Relaxed structures: Sc3In2N5

In Sc3In2N5, every In atom was replaced by Al or Ga. Each began in the structure of Sc3In2N5, and the atoms and the lattice relaxed within its symmetry.

Sc3In2N5 (R-3m), relaxed in r2SCAN (our DFT code):
{"group": "R-3m", "cell": {"a": 3.243, "c": 39.119}, "sites": [["In", "6c", 0, 0, 0.4002], ["N", "3b", 0, 0, 0.5], ["N", "6c", 0, 0, 0.1018], ["N", "6c", 0, 0, 0.3014], ["Sc", "3a", 0, 0, 0], ["Sc", "6c", 0, 0, 0.1997]]}

Sc3In2N5 (R-3m), relaxed in BEEF-vdW (VASP):
{"group": "R-3m", "cell": {"a": 3.271, "c": 39.478}, "sites": [["In", "6c", 0, 0, 0.4003], ["N", "3b", 0, 0, 0.5], ["N", "6c", 0, 0, 0.1023], ["N", "6c", 0, 0, 0.3017], ["Sc", "3a", 0, 0, 0], ["Sc", "6c", 0, 0, 0.1996]]}

Sc3In2N5 (R-3m), relaxed in r2SCAN+rVV10 (our DFT code):
{"group": "R-3m", "cell": {"a": 3.236, "c": 39.022}, "sites": [["In", "6c", 0, 0, 0.4002], ["N", "3b", 0, 0, 0.5], ["N", "6c", 0, 0, 0.1018], ["N", "6c", 0, 0, 0.3014], ["Sc", "3a", 0, 0, 0], ["Sc", "6c", 0, 0, 0.1998]]}

Sc3Al2N5 (R-3m), relaxed in r2SCAN (our DFT code):
{"group": "R-3m", "cell": {"a": 3.067, "c": 37.301}, "sites": [["Al", "6c", 0, 0, 0.399], ["N", "3b", 0, 0, 0.5], ["N", "6c", 0, 0, 0.0959], ["N", "6c", 0, 0, 0.2979], ["Sc", "3a", 0, 0, 0], ["Sc", "6c", 0, 0, 0.2021]]}

Sc3Al2N5 (R-3m), relaxed in BEEF-vdW (VASP):
{"group": "R-3m", "cell": {"a": 3.086, "c": 37.509}, "sites": [["Al", "6c", 0, 0, 0.399], ["N", "3b", 0, 0, 0.5], ["N", "6c", 0, 0, 0.0959], ["N", "6c", 0, 0, 0.2979], ["Sc", "3a", 0, 0, 0], ["Sc", "6c", 0, 0, 0.2021]]}

Sc3Al2N5 (R-3m), relaxed in r2SCAN+rVV10 (our DFT code):
{"group": "R-3m", "cell": {"a": 3.062, "c": 37.239}, "sites": [["Al", "6c", 0, 0, 0.399], ["N", "3b", 0, 0, 0.5], ["N", "6c", 0, 0, 0.0959], ["N", "6c", 0, 0, 0.2979], ["Sc", "3a", 0, 0, 0], ["Sc", "6c", 0, 0, 0.2021]]}

Sc3Ga2N5 (R-3m), relaxed in r2SCAN (our DFT code):
{"group": "R-3m", "cell": {"a": 3.126, "c": 37.451}, "sites": [["Ga", "6c", 0, 0, 0.3992], ["N", "3b", 0, 0, 0.5], ["N", "6c", 0, 0, 0.0974], ["N", "6c", 0, 0, 0.299], ["Sc", "3a", 0, 0, 0], ["Sc", "6c", 0, 0, 0.2017]]}

Sc3Ga2N5 (R-3m), relaxed in BEEF-vdW (VASP):
{"group": "R-3m", "cell": {"a": 3.156, "c": 37.748}, "sites": [["Ga", "6c", 0, 0, 0.3993], ["N", "3b", 0, 0, 0.5], ["N", "6c", 0, 0, 0.0978], ["N", "6c", 0, 0, 0.2992], ["Sc", "3a", 0, 0, 0], ["Sc", "6c", 0, 0, 0.2016]]}

Sc3Ga2N5 (R-3m), relaxed in r2SCAN+rVV10 (our DFT code):
{"group": "R-3m", "cell": {"a": 3.12, "c": 37.369}, "sites": [["Ga", "6c", 0, 0, 0.3992], ["N", "3b", 0, 0, 0.5], ["N", "6c", 0, 0, 0.0974], ["N", "6c", 0, 0, 0.299], ["Sc", "3a", 0, 0, 0], ["Sc", "6c", 0, 0, 0.2017]]}

Sc3Ga2N5 (R-3m), held on the lattice of Sc3In2N5, relaxed in r2SCAN (our DFT code):
{"group": "R-3m", "cell": {"a": 3.243, "c": 39.12}, "sites": [["Ga", "6c", 0, 0, 0.3993], ["N", "3b", 0, 0, 0.5], ["N", "6c", 0, 0, 0.0978], ["N", "6c", 0, 0, 0.2993], ["Sc", "3a", 0, 0, 0], ["Sc", "6c", 0, 0, 0.2015]]}

Sc3Ga2N5 (R-3m), held on the lattice of Sc3In2N5, relaxed in BEEF-vdW (VASP):
{"group": "R-3m", "cell": {"a": 3.272, "c": 39.477}, "sites": [["Ga", "6c", 0, 0, 0.3995], ["N", "3b", 0, 0, 0.5], ["N", "6c", 0, 0, 0.0984], ["N", "6c", 0, 0, 0.2996], ["Sc", "3a", 0, 0, 0], ["Sc", "6c", 0, 0, 0.2013]]}

Sc3Ga2N5 (R-3m), held on the lattice of Sc3In2N5, relaxed in r2SCAN+rVV10 (our DFT code):
{"group": "R-3m", "cell": {"a": 3.236, "c": 39.021}, "sites": [["Ga", "6c", 0, 0, 0.3993], ["N", "3b", 0, 0, 0.5], ["N", "6c", 0, 0, 0.0978], ["N", "6c", 0, 0, 0.2992], ["Sc", "3a", 0, 0, 0], ["Sc", "6c", 0, 0, 0.2015]]}
